Relaxed structures: Ni4GeSi3

One point defect at a time was put into Ni4GeSi3: Si vacancy (next to 6 Ni and 2 Si); Si-on-Ge antisite; C interstitial. The perfect cell has 32 atoms. Its lattice was held, and the atoms relaxed.

A neutral Si vacancy (next to 6 Ni and 2 Si) in Ni4GeSi3 (Pm), 32-atom cell, relaxed in PBE:
31
Lattice="-5.2034 0 5.671 5.2087 0 5.676 5.206 6.8242 0.0025" pbc="T T T"
Ni 2.568 5.085 1.713
Ni 2.489 1.702 1.754
Si 0.961 0 2.352
Si 0.98 3.395 2.351
Ge 4.264 1.699 3.291
Ge -0.977 1.667 3.38
Ge 4.229 5.157 3.383
Ni -2.691 0 3.842
Ni 2.629 0 3.926
Ni 2.602 3.419 3.948
Ni 0.097 0 4.645
Ni 0.082 3.423 4.637
Ni 5.288 3.401 4.64
Si -3.497 1.649 5.229
Si 1.67 1.702 5.204
Si 6.876 5.122 5.207
Si 1.709 5.175 5.231
Si -1.667 3.358 6.146
Si 3.539 3.466 6.149
Si 3.565 0 6.156
Ni 5.18 1.718 6.748
Ni -0.002 1.793 6.736
Ni 5.204 5.031 6.738
Ni -0.026 5.106 6.745
Ni 2.57 1.74 7.387
Ni 2.492 5.122 7.427
Si 0.938 0 7.873
Si 0.983 3.429 8.024
Ge 4.267 5.125 8.964
Ni 2.605 3.405 9.621
Ni 0.078 0 10.313

A neutral Si-on-Ge antisite in Ni4GeSi3 (Pm), 32-atom cell, relaxed in PBE:
32
Lattice="-5.2034 0 5.671 5.2087 0 5.676 5.206 6.8242 0.0025" pbc="T T T"
Ni 2.54 5.131 1.725
Ni 2.576 1.706 1.759
Si 0.975 0.004 2.335
Si 0.975 3.408 2.335
Ge -0.944 1.706 3.336
Si 4.275 1.706 3.306
Ge 4.257 5.12 3.337
Ni -2.616 -0.001 3.931
Ni 2.626 0.042 3.923
Ni 2.626 3.37 3.923
Ni 0.084 -0.001 4.65
Ni 0.084 3.413 4.65
Ni 5.258 3.363 4.617
Si 1.663 1.706 5.219
Si 1.666 5.113 5.191
Si 6.872 5.123 5.193
Si 3.55 0.011 6.144
Si -1.656 3.422 6.148
Si 3.55 3.401 6.144
Si 3.55 6.814 6.151
Ni 5.188 1.706 6.733
Ni -0.024 5.132 6.724
Ni 5.182 5.105 6.726
Ni -0.048 1.706 6.753
Ni 2.541 1.706 7.409
Ni 2.542 5.105 7.399
Si 0.942 0.009 8.015
Si 0.942 3.403 8.015
Ge 4.259 5.117 9.01
Ni 2.593 3.413 9.607
Ni 0.055 0.049 10.288
Si 1.68 1.706 10.887

A neutral C interstitial in Ni4GeSi3 (Pm), 32-atom cell, relaxed in PBE:
33
Lattice="-5.2034 0 5.671 5.2087 0 5.676 5.206 6.8242 0.0025" pbc="T T T"
Ni 2.543 1.781 1.74
Ni 2.543 5.147 1.74
Si 0.96 0.07 2.318
Si 0.966 3.464 2.345
Ge -0.926 1.748 3.316
Ge 4.25 1.729 3.335
Ge 4.25 5.198 3.335
Ni 2.603 0.015 3.905
Ni -2.603 0.089 3.903
Ni 2.603 3.464 3.985
Ni 0.099 0.029 4.64
Ni 0.107 3.464 4.65
Ni 5.289 3.464 4.62
Si 1.655 1.711 5.159
Si 1.655 5.216 5.159
Si 6.893 5.167 5.225
Si 3.553 0.006 6.089
Si -1.653 0.098 6.086
Si -1.638 3.464 6.157
Si 3.588 3.464 6.171
Ni -0.054 1.713 6.701
Ni 5.208 1.763 6.729
Ni -0.054 5.215 6.701
Ni 5.208 5.165 6.729
Ni 2.55 1.579 7.31
Ni 2.55 5.348 7.31
C 2.539 3.464 7.761
Si 0.963 0.034 7.991
Si 0.738 3.464 7.99
Ge 4.283 5.18 8.992
Ni 2.645 3.464 9.679
Ni 0.101 0.074 10.314
Si 1.689 1.761 10.896
